Relaxed structures: Y4Pd3Cu

One point defect at a time was put into Y4Pd3Cu: Cu-on-Y antisite (next to 2 Cu and 5 Pd); Y vacancy (next to 1 Cu and 6 Pd). The perfect cell has 32 atoms. Its lattice was held, and the atoms relaxed.

Y4Pd3Cu (Pmm2), relaxed in r2SCAN+D3(BJ):
{"group": "Pmm2", "cell": {"a": 3.726, "b": 4.503, "c": 10.376}, "sites": [["Cu", "1c", 0.5, 0, 0.9386], ["Pd", "1a", 0, 0, 0.4477], ["Pd", "1b", 0, 0.5, 0.2755], ["Pd", "1d", 0.5, 0.5, 0.7849], ["Y", "1a", 0, 0, 0.724], ["Y", "1b", 0, 0.5, 0.9997], ["Y", "1c", 0.5, 0, 0.2231], ["Y", "1d", 0.5, 0.5, 0.5004]]}

A neutral Cu-on-Y antisite (next to 2 Cu and 5 Pd) in Y4Pd3Cu (Pmm2), 32-atom cell, relaxed in r2SCAN:
{"group": "Fmm2", "cell": {"a": 9.047, "b": 15.038, "c": 20.868}, "sites": [["Cu", "4a", 0, 0, 0.8869], ["Cu", "8c", 0, 0.1126, 0.7879], ["Cu", "8c", 0, 0.1232, 0.282], ["Pd", "4a", 0, 0, 0.0227], ["Pd", "4a", 0, 0, 0.5257], ["Pd", "8b", 0.25, 0.25, 0.1117], ["Pd", "8c", 0, 0.245, 0.5252], ["Pd", "8d", 0.2488, 0, 0.1109], ["Pd", "16e", 0.2476, 0.1185, 0.8582], ["Y", "4a", 0, 0, 0.39], ["Y", "8b", 0.25, 0.25, 0.2523], ["Y", "8c", 0, 0.1238, 0.6379], ["Y", "8c", 0, 0.1249, 0.1367], ["Y", "8c", 0, 0.2497, 0.387], ["Y", "8d", 0.2477, 0, 0.2508], ["Y", "16e", 0.242, 0.1236, 0.9974]]}

A neutral Cu-on-Y antisite (next to 2 Cu and 5 Pd) in Y4Pd3Cu (Pmm2), 32-atom cell, relaxed in PBEsol:
{"group": "Fmm2", "cell": {"a": 8.96, "b": 14.808, "c": 20.691}, "sites": [["Cu", "4a", 0, 0, 0.8884], ["Cu", "8c", 0, 0.111, 0.7875], ["Cu", "8c", 0, 0.1238, 0.2821], ["Pd", "4a", 0, 0, 0.0236], ["Pd", "4a", 0, 0, 0.5262], ["Pd", "8b", 0.25, 0.25, 0.1115], ["Pd", "8c", 0, 0.2445, 0.5254], ["Pd", "8d", 0.2487, 0, 0.1106], ["Pd", "16e", 0.2477, 0.1175, 0.8581], ["Y", "4a", 0, 0, 0.3904], ["Y", "8b", 0.25, 0.25, 0.2522], ["Y", "8c", 0, 0.1237, 0.6384], ["Y", "8c", 0, 0.1255, 0.1368], ["Y", "8c", 0, 0.2491, 0.8873], ["Y", "8d", 0.2457, 0, 0.2497], ["Y", "16e", 0.2419, 0.1235, 0.997]]}

A neutral Cu-on-Y antisite (next to 2 Cu and 5 Pd) in Y4Pd3Cu (Pmm2), 32-atom cell, relaxed in r2SCAN+D3(BJ):
{"group": "Fmm2", "cell": {"a": 9.006, "b": 14.905, "c": 20.751}, "sites": [["Cu", "4a", 0, 0, 0.8879], ["Cu", "8c", 0, 0.1114, 0.7873], ["Cu", "8c", 0, 0.1234, 0.2818], ["Pd", "4a", 0, 0, 0.0223], ["Pd", "4a", 0, 0, 0.5257], ["Pd", "8b", 0.25, 0.25, 0.112], ["Pd", "8c", 0, 0.2444, 0.5249], ["Pd", "8d", 0.2485, 0, 0.1109], ["Pd", "16e", 0.2469, 0.1173, 0.8585], ["Y", "4a", 0, 0, 0.3902], ["Y", "8b", 0.25, 0.25, 0.2524], ["Y", "8c", 0, 0.1237, 0.6385], ["Y", "8c", 0, 0.1252, 0.1369], ["Y", "8c", 0, 0.2497, 0.8868], ["Y", "8d", 0.2463, 0, 0.2501], ["Y", "16e", 0.2418, 0.1237, 0.9972]]}

A neutral Y vacancy (next to 1 Cu and 6 Pd) in Y4Pd3Cu (Pmm2), 32-atom cell, relaxed in r2SCAN:
{"group": "Fmm2", "cell": {"a": 9.047, "b": 15.038, "c": 20.868}, "sites": [["Cu", "4a", 0, 0, 0.4111], ["Cu", "4a", 0, 0, 0.9039], ["Cu", "8c", 0, 0.2493, 0.9057], ["Pd", "8b", 0.25, 0.25, 0.4812], ["Pd", "8c", 0, 0.1221, 0.6502], ["Pd", "8c", 0, 0.1265, 0.1526], ["Pd", "8d", 0.2477, 0, 0.9817], ["Pd", "16e", 0.2464, 0.1285, 0.7367], ["Y", "4a", 0, 0, 0.7627], ["Y", "8b", 0.25, 0.25, 0.1248], ["Y", "8c", 0, 0.1242, 0.5133], ["Y", "8c", 0, 0.1245, 0.0133], ["Y", "8c", 0, 0.2483, 0.7627], ["Y", "8d", 0.2428, 0, 0.1283], ["Y", "16e", 0.2472, 0.1246, 0.3742]]}

A neutral Y vacancy (next to 1 Cu and 6 Pd) in Y4Pd3Cu (Pmm2), 32-atom cell, relaxed in PBEsol:
{"group": "Fmm2", "cell": {"a": 8.96, "b": 14.808, "c": 20.691}, "sites": [["Cu", "4a", 0, 0, 0.4104], ["Cu", "4a", 0, 0, 0.9044], ["Cu", "8c", 0, 0.2486, 0.9057], ["Pd", "8b", 0.25, 0.25, 0.4811], ["Pd", "8c", 0, 0.1224, 0.6506], ["Pd", "8c", 0, 0.1257, 0.153], ["Pd", "8d", 0.2479, 0, 0.9818], ["Pd", "16e", 0.2473, 0.1274, 0.7366], ["Y", "4a", 0, 0, 0.7632], ["Y", "8b", 0.25, 0.25, 0.1248], ["Y", "8c", 0, 0.1245, 0.5136], ["Y", "8c", 0, 0.1246, 0.0139], ["Y", "8c", 0, 0.2485, 0.763], ["Y", "8d", 0.2441, 0, 0.1274], ["Y", "16e", 0.2467, 0.1245, 0.3736]]}

A neutral Y vacancy (next to 1 Cu and 6 Pd) in Y4Pd3Cu (Pmm2), 32-atom cell, relaxed in r2SCAN+D3(BJ):
{"group": "Fmm2", "cell": {"a": 9.006, "b": 14.905, "c": 20.751}, "sites": [["Cu", "4a", 0, 0, 0.4099], ["Cu", "4a", 0, 0, 0.9039], ["Cu", "8c", 0, 0.2489, 0.9052], ["Pd", "8b", 0.25, 0.25, 0.4816], ["Pd", "8c", 0, 0.1223, 0.6503], ["Pd", "8c", 0, 0.1249, 0.153], ["Pd", "8d", 0.2479, 0, 0.982], ["Pd", "16e", 0.2477, 0.1266, 0.7371], ["Y", "4a", 0, 0, 0.7632], ["Y", "8b", 0.25, 0.25, 0.125], ["Y", "8c", 0, 0.1244, 0.513], ["Y", "8c", 0, 0.1246, 0.0134], ["Y", "8c", 0, 0.2484, 0.763], ["Y", "8d", 0.2441, 0, 0.1275], ["Y", "16e", 0.2466, 0.1245, 0.3739]]}
